Relaxed structures: CdS

In CdS, one Cd atom in 27 was replaced by Ge, As or Pd. All runs used one cell of 54 atoms, in which the atoms and the lattice relaxed.

CdS (Fm-3m), relaxed in r2SCAN+D3(BJ):
{"group": "Fm-3m", "cell": {"a": 5.422}, "sites": [["Cd", "4a", 0, 0, 0], ["S", "4b", 0, 0, 0.5]]}

Ge substituting for Cd in CdS (Fm-3m), 1 in 27, relaxed in r2SCAN:
{"group": "Fm-3m", "cell": {"a": 16.352}, "sites": [["Cd", "24e", 0, 0, 0.3332], ["Cd", "32f", 0.1668, 0.1668, 0.3332], ["Cd", "48h", 0, 0.1668, 0.1668], ["Ge", "4a", 0, 0, 0], ["S", "4b", 0, 0, 0.5], ["S", "24e", 0, 0, 0.1651], ["S", "32f", 0.1666, 0.1666, 0.1666], ["S", "48i", 0, 0.1669, 0.3331]]}

Ge substituting for Cd in CdS (Fm-3m), 1 in 27, relaxed in PBEsol:
{"group": "Fm-3m", "cell": {"a": 16.181}, "sites": [["Cd", "24e", 0, 0, 0.3333], ["Cd", "32f", 0.1668, 0.1668, 0.3332], ["Cd", "48h", 0, 0.1669, 0.1669], ["Ge", "4a", 0, 0, 0], ["S", "4b", 0, 0, 0.5], ["S", "24e", 0, 0, 0.1637], ["S", "32f", 0.1666, 0.1666, 0.1666], ["S", "48i", 0, 0.1668, 0.3332]]}

Ge substituting for Cd in CdS (Fm-3m), 1 in 27, relaxed in r2SCAN+D3(BJ):
{"group": "Fm-3m", "cell": {"a": 16.257}, "sites": [["Cd", "24e", 0, 0, 0.3332], ["Cd", "32f", 0.1668, 0.1668, 0.3332], ["Cd", "48h", 0, 0.1668, 0.1668], ["Ge", "4a", 0, 0, 0], ["S", "4b", 0, 0, 0.5], ["S", "24e", 0, 0, 0.1649], ["S", "32f", 0.1666, 0.1666, 0.1666], ["S", "48i", 0, 0.1669, 0.3331]]}

As substituting for Cd in CdS (Fm-3m), 1 in 27, relaxed in r2SCAN:
{"group": "R3m", "cell": {"a": 11.59, "c": 28.443}, "sites": [["As", "3a", 0, 0, 0.0085], ["Cd", "3a", 0, 0, 0.3326], ["Cd", "3a", 0, 0, 0.6667], ["Cd", "9b", 0.1093, 0.5546, 0.2233], ["Cd", "9b", 0.1097, 0.2195, 0.8897], ["Cd", "9b", 0.1111, 0.5555, 0.889], ["Cd", "9b", 0.2129, 0.1065, 0.447], ["Cd", "9b", 0.2199, 0.4398, 0.7803], ["Cd", "9b", 0.2216, 0.1108, 0.7774], ["Cd", "18c", 0.0002, 0.3317, 0.6655], ["S", "3a", 0, 0, 0.1662], ["S", "3a", 0, 0, 0.5044], ["S", "3a", 0, 0, 0.8325], ["S", "9b", 0.1014, 0.2027, 0.0516], ["S", "9b", 0.1089, 0.5544, 0.3884], ["S", "9b", 0.1099, 0.2199, 0.3897], ["S", "9b", 0.2195, 0.439, 0.6087], ["S", "9b", 0.2216, 0.4432, 0.9446], ["S", "9b", 0.2216, 0.4433, 0.2783], ["S", "18c", 0.0029, 0.3337, 0.1652]]}

As substituting for Cd in CdS (Fm-3m), 1 in 27, relaxed in PBEsol:
{"group": "R3m", "cell": {"a": 11.462, "c": 28.089}, "sites": [["As", "3a", 0, 0, 0.0038], ["Cd", "3a", 0, 0, 0.3327], ["Cd", "3a", 0, 0, 0.6667], ["Cd", "9b", 0.1092, 0.5546, 0.2232], ["Cd", "9b", 0.1106, 0.2211, 0.8892], ["Cd", "9b", 0.1109, 0.2219, 0.2223], ["Cd", "9b", 0.2151, 0.1076, 0.4465], ["Cd", "9b", 0.2209, 0.4418, 0.7791], ["Cd", "9b", 0.2214, 0.1107, 0.7775], ["Cd", "18c", 0.0012, 0.334, 0.3329], ["S", "3a", 0, 0, 0.1659], ["S", "3a", 0, 0, 0.5036], ["S", "3a", 0, 0, 0.833], ["S", "9b", 0.1032, 0.2065, 0.0516], ["S", "9b", 0.1095, 0.5547, 0.3886], ["S", "9b", 0.1101, 0.2201, 0.3897], ["S", "9b", 0.2218, 0.4436, 0.9444], ["S", "9b", 0.2218, 0.4437, 0.2781], ["S", "9b", 0.2221, 0.111, 0.9438], ["S", "18c", 0.0021, 0.3338, 0.1657]]}

As substituting for Cd in CdS (Fm-3m), 1 in 27, relaxed in r2SCAN+D3(BJ):
{"group": "R3m", "cell": {"a": 11.518, "c": 28.24}, "sites": [["As", "3a", 0, 0, 0.0069], ["Cd", "3a", 0, 0, 0.3326], ["Cd", "3a", 0, 0, 0.6666], ["Cd", "9b", 0.1093, 0.5546, 0.2232], ["Cd", "9b", 0.1101, 0.2202, 0.8895], ["Cd", "9b", 0.1111, 0.2221, 0.2223], ["Cd", "9b", 0.2144, 0.1072, 0.4466], ["Cd", "9b", 0.2202, 0.4404, 0.7798], ["Cd", "9b", 0.2214, 0.1107, 0.7775], ["Cd", "18c", 0.0015, 0.3347, 0.3325], ["S", "3a", 0, 0, 0.1661], ["S", "3a", 0, 0, 0.5036], ["S", "3a", 0, 0, 0.8327], ["S", "9b", 0.1022, 0.2044, 0.0518], ["S", "9b", 0.1092, 0.5546, 0.3885], ["S", "9b", 0.1102, 0.2203, 0.3896], ["S", "9b", 0.2207, 0.4413, 0.6096], ["S", "9b", 0.2217, 0.4434, 0.9445], ["S", "9b", 0.2219, 0.4437, 0.278], ["S", "18c", 0.0024, 0.3337, 0.1655]]}

Pd substituting for Cd in CdS (Fm-3m), 1 in 27, relaxed in r2SCAN:
{"group": "I4/mmm", "cell": {"a": 11.529, "c": 16.48}, "sites": [["Cd", "4e", 0, 0, 0.3407], ["Cd", "8h", 0.1674, 0.1674, 0.5], ["Cd", "8i", 0, 0.332, 0], ["Cd", "16m", 0.1635, 0.1635, 0.1655], ["Cd", "16n", 0, 0.3334, 0.3332], ["Pd", "2a", 0, 0, 0], ["S", "2b", 0, 0, 0.5], ["S", "4e", 0, 0, 0.1884], ["S", "8h", 0.1468, 0.1468, 0], ["S", "8j", 0, 0.3378, 0.5], ["S", "16m", 0.1728, 0.1728, 0.3413], ["S", "16n", 0, 0.3314, 0.1689]]}

Pd substituting for Cd in CdS (Fm-3m), 1 in 27, relaxed in PBEsol:
{"group": "I4/mmm", "cell": {"a": 11.424, "c": 16.268}, "sites": [["Cd", "4e", 0, 0, 0.3401], ["Cd", "8h", 0.1671, 0.1671, 0.5], ["Cd", "8i", 0, 0.3323, 0], ["Cd", "16m", 0.164, 0.164, 0.1655], ["Cd", "16n", 0, 0.3335, 0.3332], ["Pd", "2a", 0, 0, 0], ["S", "2b", 0, 0, 0.5], ["S", "4e", 0, 0, 0.1865], ["S", "8h", 0.1462, 0.1462, 0], ["S", "8j", 0, 0.3377, 0.5], ["S", "16m", 0.1728, 0.1728, 0.341], ["S", "16n", 0, 0.3315, 0.1689]]}

Pd substituting for Cd in CdS (Fm-3m), 1 in 27, relaxed in r2SCAN+D3(BJ):
{"group": "I4/mmm", "cell": {"a": 11.459, "c": 16.369}, "sites": [["Cd", "4e", 0, 0, 0.3403], ["Cd", "8h", 0.1679, 0.1679, 0.5], ["Cd", "8i", 0, 0.3322, 0], ["Cd", "16m", 0.1636, 0.1636, 0.1659], ["Cd", "16n", 0, 0.3333, 0.3331], ["Pd", "2a", 0, 0, 0], ["S", "2b", 0, 0, 0.5], ["S", "4e", 0, 0, 0.1871], ["S", "8h", 0.1477, 0.1477, 0], ["S", "8j", 0, 0.3369, 0.5], ["S", "16m", 0.1725, 0.1725, 0.3403], ["S", "16n", 0, 0.3319, 0.1684]]}
